Relaxed structures: CdAs2

In CdAs2, a fraction x of the As atoms was replaced by P. Every composition used one cell of 6 atoms with 4 of these sites, and the atoms and the lattice relaxed.

CdAs2 (I4122), relaxed in WC (GPAW):
{"group": "I4_122", "cell": {"a": 7.947, "c": 4.672}, "sites": [["As", "8f", 0.0578, 0.25, 0.625], ["Cd", "4a", 0, 0, 0]]}

CdAs2 (I4122), relaxed in MS2 (GPAW):
{"group": "I4_122", "cell": {"a": 7.978, "c": 4.667}, "sites": [["As", "8f", 0.0601, 0.25, 0.625], ["Cd", "4a", 0, 0, 0]]}

Cd2As3P (C2), relaxed in LDA (CP2K):
{"group": "C2", "cell": {"a": 8.913, "b": 7.94, "c": 4.587, "beta": 120.46}, "sites": [["As", "2a", 0, 0.8073, 0], ["As", "4c", 0.1946, 0.0025, 0.9406], ["Cd", "4c", 0.238, 0.2568, 0.3678], ["P", "2b", 0, 0.174, 0.5]]}

CdAsP (I212121), relaxed in WC (GPAW):
{"group": "I2_12_12_1", "cell": {"a": 4.555, "b": 7.529, "c": 8.07}, "sites": [["As", "4b", 0.25, 0.0534, 0], ["Cd", "4a", 0.1347, 0.5, 0.25], ["P", "4c", 0, 0.25, 0.8254]]}

CdAsP (I212121), relaxed in MS2 (GPAW):
{"group": "I2_12_12_1", "cell": {"a": 4.572, "b": 7.628, "c": 8.063}, "sites": [["As", "4b", 0.25, 0.0586, 0], ["Cd", "4a", 0.1333, 0.5, 0.25], ["P", "4c", 0, 0.25, 0.8256]]}

CdAsP (I212121), relaxed in LDA (CP2K):
{"group": "I2_12_12_1", "cell": {"a": 4.533, "b": 7.484, "c": 8.002}, "sites": [["As", "4b", 0.25, 0.0531, 0], ["Cd", "4a", 0.1328, 0.5, 0.25], ["P", "4c", 0, 0.25, 0.8256]]}

Cd2AsP3 (C2), relaxed in LDA (CP2K):
{"group": "C2", "cell": {"a": 8.969, "b": 7.54, "c": 4.477, "beta": 119.57}, "sites": [["As", "2a", 0, 0.8032, 0], ["Cd", "4c", 0.2386, 0.2573, 0.3605], ["P", "2b", 0, 0.1766, 0.5], ["P", "4c", 0.1753, 0.0028, 0.9203]]}

CdP2 (I4122), relaxed in LDA (CP2K):
{"group": "I4_122", "cell": {"a": 7.607, "c": 4.425}, "sites": [["Cd", "4a", 0, 0, 0], ["P", "8f", 0.0736, 0.25, 0.625]]}
